Relaxed structures: Cs5CuSb2

In Cs5CuSb2, a fraction x of the Cs atoms was replaced by Rb. Every composition used one cell of 8 atoms with 5 of these sites, and the atoms and the lattice relaxed.

Cs5CuSb2 (R-3m), relaxed in PBEsol (GPAW):
{"group": "R-3m", "cell": {"a": 6.351, "c": 29.142}, "sites": [["Cs", "3a", 0, 0, 0], ["Cs", "6c", 0, 0, 0.1407], ["Cs", "6c", 0, 0, 0.2842], ["Cu", "3b", 0, 0, 0.5], ["Sb", "6c", 0, 0, 0.4149]]}

Cs5CuSb2 (R-3m), relaxed in optB88-vdW (SIESTA):
{"group": "R-3m", "cell": {"a": 6.349, "c": 29.37}, "sites": [["Cs", "3a", 0, 0, 0], ["Cs", "6c", 0, 0, 0.1419], ["Cs", "6c", 0, 0, 0.2836], ["Cu", "3b", 0, 0, 0.5], ["Sb", "6c", 0, 0, 0.4137]]}

Cs4RbCuSb2 (R-3m), relaxed in HSE06 (VASP):
{"group": "R-3m", "cell": {"a": 6.479, "c": 29.666}, "sites": [["Cs", "6c", 0, 0, 0.1393], ["Cs", "6c", 0, 0, 0.2846], ["Cu", "3b", 0, 0, 0.5], ["Rb", "3a", 0, 0, 0], ["Sb", "6c", 0, 0, 0.415]]}

Cs4RbCuSb2 (R-3m), relaxed in PBEsol (GPAW):
{"group": "R-3m", "cell": {"a": 6.338, "c": 29.028}, "sites": [["Cs", "6c", 0, 0, 0.1406], ["Cs", "6c", 0, 0, 0.2843], ["Cu", "3b", 0, 0, 0.5], ["Rb", "3a", 0, 0, 0], ["Sb", "6c", 0, 0, 0.4145]]}

Cs4RbCuSb2 (R-3m), relaxed in optB88-vdW (SIESTA):
{"group": "R-3m", "cell": {"a": 6.333, "c": 29.243}, "sites": [["Cs", "6c", 0, 0, 0.1416], ["Cs", "6c", 0, 0, 0.284], ["Cu", "3b", 0, 0, 0.5], ["Rb", "3a", 0, 0, 0], ["Sb", "6c", 0, 0, 0.4132]]}

Cs2Rb3CuSb2 (R3m), relaxed in PBEsol (GPAW):
{"group": "R3m", "cell": {"a": 6.196, "c": 28.713}, "sites": [["Cs", "3a", 0, 0, 0.8589], ["Cs", "3a", 0, 0, 0.9986], ["Cu", "3a", 0, 0, 0.5016], ["Rb", "3a", 0, 0, 0.1372], ["Rb", "3a", 0, 0, 0.2837], ["Rb", "3a", 0, 0, 0.7167], ["Sb", "3a", 0, 0, 0.4152], ["Sb", "3a", 0, 0, 0.5881]]}

Cs2Rb3CuSb2 (R3m), relaxed in r2SCAN (VASP):
{"group": "R3m", "cell": {"a": 6.295, "c": 29.084}, "sites": [["Cs", "3a", 0, 0, 0.0014], ["Cs", "3a", 0, 0, 0.1427], ["Cu", "3a", 0, 0, 0.4983], ["Rb", "3a", 0, 0, 0.2836], ["Rb", "3a", 0, 0, 0.7158], ["Rb", "3a", 0, 0, 0.8617], ["Sb", "3a", 0, 0, 0.4125], ["Sb", "3a", 0, 0, 0.584]]}

Cs2Rb3CuSb2 (R3m), relaxed in optB88-vdW (SIESTA):
{"group": "R3m", "cell": {"a": 6.193, "c": 28.984}, "sites": [["Cs", "3a", 0, 0, 0.0009], ["Cs", "3a", 0, 0, 0.1422], ["Cu", "3a", 0, 0, 0.4986], ["Rb", "3a", 0, 0, 0.2832], ["Rb", "3a", 0, 0, 0.7165], ["Rb", "3a", 0, 0, 0.8615], ["Sb", "3a", 0, 0, 0.411], ["Sb", "3a", 0, 0, 0.5861]]}

CsRb4CuSb2 (R-3m), relaxed in PBEsol (GPAW):
{"group": "R-3m", "cell": {"a": 6.146, "c": 28.74}, "sites": [["Cs", "3a", 0, 0, 0], ["Cu", "3b", 0, 0, 0.5], ["Rb", "6c", 0, 0, 0.1381], ["Rb", "6c", 0, 0, 0.2828], ["Sb", "6c", 0, 0, 0.4138]]}

CsRb4CuSb2 (R-3m), relaxed in r2SCAN (VASP):
{"group": "R-3m", "cell": {"a": 6.233, "c": 29.109}, "sites": [["Cs", "3a", 0, 0, 0], ["Cu", "3b", 0, 0, 0.5], ["Rb", "6c", 0, 0, 0.1393], ["Rb", "6c", 0, 0, 0.2832], ["Sb", "6c", 0, 0, 0.4146]]}

CsRb4CuSb2 (R-3m), relaxed in optB88-vdW (SIESTA):
{"group": "R-3m", "cell": {"a": 6.143, "c": 28.994}, "sites": [["Cs", "3a", 0, 0, 0], ["Cu", "3b", 0, 0, 0.5], ["Rb", "6c", 0, 0, 0.1394], ["Rb", "6c", 0, 0, 0.2828], ["Sb", "6c", 0, 0, 0.4127]]}

Rb5CuSb2 (R-3m), relaxed in optB88-vdW (SIESTA):
{"group": "R-3m", "cell": {"a": 6.119, "c": 28.794}, "sites": [["Cu", "3b", 0, 0, 0.5], ["Rb", "3a", 0, 0, 0], ["Rb", "6c", 0, 0, 0.1388], ["Rb", "6c", 0, 0, 0.2835], ["Sb", "6c", 0, 0, 0.4121]]}
